Crystal record: ScFe4Si2 (P42/mnm)

The starting structure is Materials Project mp-1104929.

VASP relaxed the atoms and the lattice in PBE, with PBE PAW potentials (Si, Sc_sv, Fe_pv), a 520 eV cutoff, Gaussian smearing of 0.1 eV and 4×4×7 k-points along the computed cell's own vectors. The spins are collinear and spin–orbit coupling is left out, so no moment has an orbital part. An atom's moment is the part within a sphere round it, so the atoms' moments needn't add up to the cell's. In a test, such moments on V to Ni lay typically 0.2 to 0.4 μB from measured ordered moments. In a test, a search of spin orders like the one below ended with antiparallel spins for three in four known antiferromagnets, and with parallel ones for seven in eight ferromagnets.

Computing times, on virtual CPUs of a shared Intel Xeon server
Method | k-points | Work | Runs | Total CPU time
PBE (VASP) | 4×4×7 | 1 cell of 14 atoms, relaxed | 6 | 8.7 h
A total includes any relaxation, mostly from another method's geometry, and further runs for band edges, spin states, other properties or references, whose cells and meshes can differ.

The PBE formation energy is against the pure elements, each relaxed by the same method, and has no fitted corrections. In a test on known compounds, such values lay typically 0.05 eV per atom from measured enthalpies, and over 0.18 in one case of ten. It doesn't show whether the crystal is stable against other compounds.

The crystal is tetragonal (P42/mnm). Its 14-atom cell in POSCAR format:
ScFe4Si2
1.0
6.8675 0 0
0 6.8675 0
0 0 3.7615
Si Sc Fe
4 2 8
Direct
0.7167 0.7167 0.5
0.2833 0.2833 0.5
0.2167 0.7833 0
0.7833 0.2167 0
0.5 0.5 0
0 0 0.5
0.5911 0.1469 0.5
0.4089 0.8531 0.5
0.0911 0.3531 0
0.9089 0.6469 0
0.1469 0.5911 0.5
0.8531 0.4089 0.5
0.3531 0.0911 0
0.6469 0.9089 0

Spin moments in μB, in the same order of atoms:
PBE: −0.05 −0.05 −0.05 −0.05 −0.16 −0.16 1.10 1.10 1.10 1.10 1.10 1.10 1.10 1.10

Property | Method and value
Net spin moment of the 14-atom cell | PBE gives 7.92 μB
Formation energy | PBE gives −0.488 eV/atom
Volume | PBE gives 12.67 Å³ per atom

In PBE the state given has parallel spins, and no gap or one of under 0.1 eV. Its spins started with sizes of 3 μB on Fe. The crystal was first relaxed from a start with parallel spins, and two other patterns of signs were then tried at that geometry. The first state is the one given. The nearest other had antiparallel spins that cancel, and lay 41 meV per atom of Fe above it. An order that wasn't tried may lie lower. The relaxation kept the symmetry of the atoms and their starting spins. Any distortions of under 0.02 Å were then averaged out.